TiAl3Ir4Co16 (P-43m)

TiAl3Ir4Co16 was built from TiIrCo4 (F-43m) by replacing 75% of the Ti by Al in an ordered pattern.

Structure relaxed by r2SCAN in the program VASP. Relaxed separately: PBEsol (VASP).

Computing times, on virtual CPUs of a shared Intel Xeon server
Method | k-points | One run
r2SCAN (VASP) | 5×5×5 | not given
PBEsol (VASP) | 5×5×5 | not given
revTPSS (VASP) | 5×5×5 | not given
PBEsol+DMFT (w2dynamics) | 6×6×6 | 26 min on 16 CPUs
One run is the wall time to compute the 24-atom cell from scratch, at fixed geometry with those k-points, plus any analysis of its bands, orbitals and charges, which differs between methods. DMFT's k-points and times are for primitive cells, which can have fewer atoms, and one run covers its bands and all the iterations of its loop.

r2SCAN tends to overstate a metal's moments. The density of states is a broadened average over interpolated bands, and can be 20% or more from the value at the Fermi level itself. The spins were started parallel, and another order may lie lower.

Cubic, P-43m (No. 215), with a = 6.610 Å
Al 3d (0, 0, 1/2)
Ti 1b (1/2, 1/2, 1/2)
Co 12i (0.125, 0.374, 0.374), 4e (0.127, 0.127, 0.127)
Ir 4e (0.252, 0.252, 0.748)

Property | Method and value
Formation energy (eV/atom) | PBEsol gives −0.105
Spin moment per atom (μB) | PBEsol gives 1.08
Volume per atom (Å³) | PBEsol gives 11.68
Density of states within 0.4 eV of E_F (states/eV per atom) | PBEsol gives 1.23

Dynamical mean-field theory (PBEsol+DMFT in w2dynamics; U = 7.3 eV and J = 0.88 eV on Co d; U = 3.7 eV and J = 0.57 eV on Ti d) describes the paramagnet at 600 K. Such results depend on U and J. The paramagnet is a Fermi liquid. It has a mass enhancement of 1.9 and unscreened d moments of up to 0.7 μB.